Relaxed structures: Ag6Al

Films of Ag6Al with (001) faces were cut to different thicknesses. Each has the bulk's composition, and bare surfaces. Indices refer to the conventional cell of the ordered crystal (C2/m). On the cubic axes of the simpler crystal in which Al and Ag aren't told apart, (001) is of the type {210}. The in-plane lattice was held at the bulk's, and all atoms relaxed.

Ag6Al (C2/m), relaxed in r2SCAN+D3(BJ)-ATM:
{"group": "C2/m", "cell": {"a": 9.013, "b": 4.104, "c": 6.391, "beta": 98.25}, "sites": [["Ag", "4i", 0.0667, 0.5, 0.7181], ["Ag", "4i", 0.1434, 0, 0.4211], ["Ag", "4i", 0.2178, 0.5, 0.14], ["Al", "2a", 0, 0, 0]]}

The (001) surface of Ag6Al (C2/m), 6.3 Å film, relaxed in r2SCAN:
7
Lattice="4.9705 -0.0233 0 -1.6851 3.7533 0 0 0 18.2937" pbc="T T F"
Ag 1.637 2.99 6.611
Ag 4.055 1.821 7.402
Ag 1.552 0.697 8.195
Al 2.461 3.36 9.147
Ag 0.084 2.292 10.098
Ag 2.551 1.145 10.891
Ag 3.284 3.729 11.683

The (001) surface of Ag6Al (C2/m), 6.3 Å film, relaxed in PBEsol:
7
Lattice="4.9162 -0.0241 0 -1.6674 3.7139 0 0 0 18.2937" pbc="T T F"
Ag 1.632 2.964 6.634
Ag 4.029 1.809 7.403
Ag 1.548 0.695 8.207
Al 2.433 3.324 9.147
Ag 0.07 2.263 10.087
Ag 2.505 1.124 10.891
Ag 3.234 3.683 11.66

The (001) surface of Ag6Al (C2/m), 6.3 Å film, relaxed in r2SCAN+D3(BJ)-ATM:
7
Lattice="4.9499 -0.023 0 -1.6779 3.7373 0 0 0 18.2937" pbc="T T F"
Ag 1.637 2.98 6.61
Ag 4.048 1.817 7.402
Ag 1.554 0.698 8.2
Al 2.451 3.346 9.147
Ag 0.075 2.279 10.093
Ag 2.532 1.137 10.892
Ag 3.264 3.711 11.684

The (001) surface of Ag6Al (C2/m), 12.6 Å film, relaxed in r2SCAN:
14
Lattice="4.9705 -0.0233 0 -1.6851 3.7533 0 0 0 24.5716" pbc="T T F"
Ag 1.697 3.017 6.594
Ag 4.118 1.849 7.301
Ag 1.61 0.723 8.162
Al 2.504 3.379 9.129
Ag 0.039 2.273 9.98
Ag 2.539 1.14 10.88
Ag 0.018 0.008 11.797
Ag 0.793 2.611 12.775
Ag 3.242 1.456 13.692
Ag 0.772 0.346 14.591
Al 1.592 2.97 15.442
Ag -0.798 1.896 16.41
Ag 1.664 0.747 17.271
Ag 2.399 3.332 17.977

The (001) surface of Ag6Al (C2/m), 12.6 Å film, relaxed in PBEsol:
14
Lattice="4.9162 -0.0241 0 -1.6674 3.7139 0 0 0 24.5716" pbc="T T F"
Ag 1.691 2.991 6.65
Ag -0.825 1.861 7.336
Ag 1.604 0.72 8.205
Al 2.478 3.344 9.166
Ag 0.033 2.246 10.002
Ag 2.504 1.124 10.901
Ag 0.018 0.008 11.804
Ag 0.784 2.583 12.767
Ag 3.214 1.443 13.671
Ag 0.769 0.345 14.569
Al 1.573 2.937 15.405
Ag -0.802 1.871 16.367
Ag 1.627 0.731 17.236
Ag 2.359 3.29 17.922

The (001) surface of Ag6Al (C2/m), 12.6 Å film, relaxed in r2SCAN+D3(BJ)-ATM:
14
Lattice="4.9499 -0.023 0 -1.6779 3.7373 0 0 0 24.5716" pbc="T T F"
Ag 1.695 3.006 6.604
Ag 4.109 1.845 7.316
Ag 1.611 0.723 8.181
Al 2.494 3.365 9.141
Ag 0.037 2.262 9.991
Ag 2.526 1.134 10.887
Ag 0.017 0.008 11.799
Ag 0.791 2.6 12.773
Ag 3.232 1.451 13.684
Ag 0.771 0.346 14.581
Al 1.586 2.957 15.43
Ag -0.803 1.885 16.39
Ag 1.649 0.74 17.256
Ag 2.385 3.316 17.968

The (001) surface of Ag6Al (C2/m), 18.8 Å film, relaxed in r2SCAN:
21
Lattice="4.9705 -0.0233 0 -1.6851 3.7533 0 0 0 30.8496" pbc="T T F"
Ag 1.736 3.034 6.547
Ag -0.816 1.888 7.267
Ag 1.64 0.736 8.105
Al 2.55 3.4 9.076
Ag 0.091 2.296 9.953
Ag 2.584 1.16 10.809
Ag 0.065 0.029 11.747
Ag 0.835 2.63 12.746
Ag 3.291 1.477 13.597
Ag 0.826 0.371 14.556
Al 1.636 2.989 15.425
Ag -0.84 1.878 16.294
Ag 1.666 0.748 17.253
Ag 2.437 3.349 18.103
Ag -0.079 2.22 19.103
Ag 2.373 1.066 20.041
Ag 3.181 3.683 20.896
Al 0.722 2.579 21.773
Ag 3.317 1.489 22.745
Ag 0.803 0.36 23.583
Ag 1.536 2.945 24.303

The (001) surface of Ag6Al (C2/m), 18.8 Å film, relaxed in PBEsol:
21
Lattice="4.9162 -0.0241 0 -1.6674 3.7139 0 0 0 30.8496" pbc="T T F"
Ag 1.749 3.017 6.63
Ag -0.771 1.885 7.329
Ag 1.653 0.742 8.174
Al 2.545 3.374 9.142
Ag 0.106 2.279 10.003
Ag 2.568 1.153 10.861
Ag 0.081 0.036 11.784
Ag 0.838 2.607 12.768
Ag 3.269 1.467 13.608
Ag 0.825 0.37 14.563
Al 1.617 2.957 15.425
Ag 4.078 1.831 16.287
Ag 1.634 0.733 17.241
Ag 2.397 3.307 18.082
Ag -0.095 2.189 19.066
Ag 2.335 1.048 19.989
Ag 3.129 3.636 20.847
Al 0.69 2.541 21.708
Ag 3.25 1.459 22.676
Ag 0.757 0.34 23.52
Ag 1.486 2.898 24.219

The (001) surface of Ag6Al (C2/m), 18.8 Å film, relaxed in r2SCAN+D3(BJ)-ATM:
21
Lattice="4.9499 -0.023 0 -1.6779 3.7373 0 0 0 30.8496" pbc="T T F"
Ag 1.736 3.025 6.57
Ag -0.803 1.885 7.296
Ag 1.644 0.738 8.139
Al 2.541 3.386 9.102
Ag 0.09 2.286 9.977
Ag 2.572 1.155 10.832
Ag 0.065 0.029 11.763
Ag 0.833 2.619 12.757
Ag 3.279 1.472 13.606
Ag 0.824 0.37 14.558
Al 1.629 2.977 15.425
Ag -0.837 1.87 16.291
Ag 1.658 0.744 17.244
Ag 2.425 3.334 18.093
Ag -0.078 2.21 19.086
Ag 2.365 1.062 20.018
Ag 3.169 3.668 20.873
Al 0.718 2.567 21.748
Ag 3.293 1.478 22.711
Ag 0.789 0.354 23.554
Ag 1.523 2.929 24.279
